Computed properties of Sc6P3TeSe2 (C2/m)

Sc6P3TeSe2 was built from Sc2AsSe (R-3m) by replacing 33.3% of the Se by Te in an ordered pattern, then replacing As by P.

Method
r2SCAN: meta-GGA DFT (our DFT code), gave the structure
PBEsol: plane-wave DFT (our DFT code), relaxed for itself
SevenNet-0: machine-learned potential, relaxed for itself
TM: meta-GGA DFT (VASP), relaxed for itself

Computing times, on virtual CPUs of a shared AMD EPYC server
Method | k-points | One run
r2SCAN (our DFT code) | 6×6×5 | 91 s on 1 CPU
PBEsol (our DFT code) | 6×6×5 | 59 s on 1 CPU
TM (VASP) | 6×6×5 | not given
r2SCAN+D3(BJ)-ATM+SOC (our DFT code) | 6×6×5 | 1.9 min on 2 CPUs
SevenNet-0 | n/a | under 1 s on 1 CPU
One run is the wall time to compute the 12-atom cell from scratch, at fixed geometry with those k-points, plus any analysis of its bands, orbitals and charges, which differs between methods.

The formation energy's elemental references include orthorhombic P. TM is Tao and Mo's meta-GGA, which comes from an expansion of the density matrix. The density of states is a broadened average over interpolated bands, and can be 20% or more from the value at the Fermi level itself.

Structure
Monoclinic, C2/m (No. 12), with a = 6.640 Å, b = 11.495 Å, c = 6.786 Å, β = 109.1°
Sc 8j (0.234, 0.1721, 0.218), 4i (0.751, 0, 0.221)
P 2a (0, 0, 0), 4g (0, 0.3368, 0)
Te 2d (0, 1/2, 1/2)
Se 4h (0, 0.1673, 1/2)

Properties
Formation energy (eV/atom): r2SCAN gives −1.764, PBEsol gives −1.612, SevenNet-0 gives −1.573, TM gives −1.606
Volume per atom (Å³): r2SCAN gives 20.40, PBEsol gives 19.65, SevenNet-0 gives 20.57, TM gives 20.05
Bulk modulus (GPa): PBEsol gives 92, SevenNet-0 gives 81
Density of states within 0.4 eV of E_F (states/eV per atom): r2SCAN gives 0.40, PBEsol gives 0.40, TM gives 0.39
Shear modulus (GPa): PBEsol gives 60, SevenNet-0 gives 37
Debye temperature from elasticity (K): PBEsol gives 443, SevenNet-0 gives 354
Highest phonon at Γ (cm⁻¹): r2SCAN gives 366, PBEsol gives 373, SevenNet-0 gives 302

It has no band gap in r2SCAN, and the states at the Fermi level are mainly Sc d.

Stability
At 0 K, r2SCAN finds no imaginary vibration at the zone centre.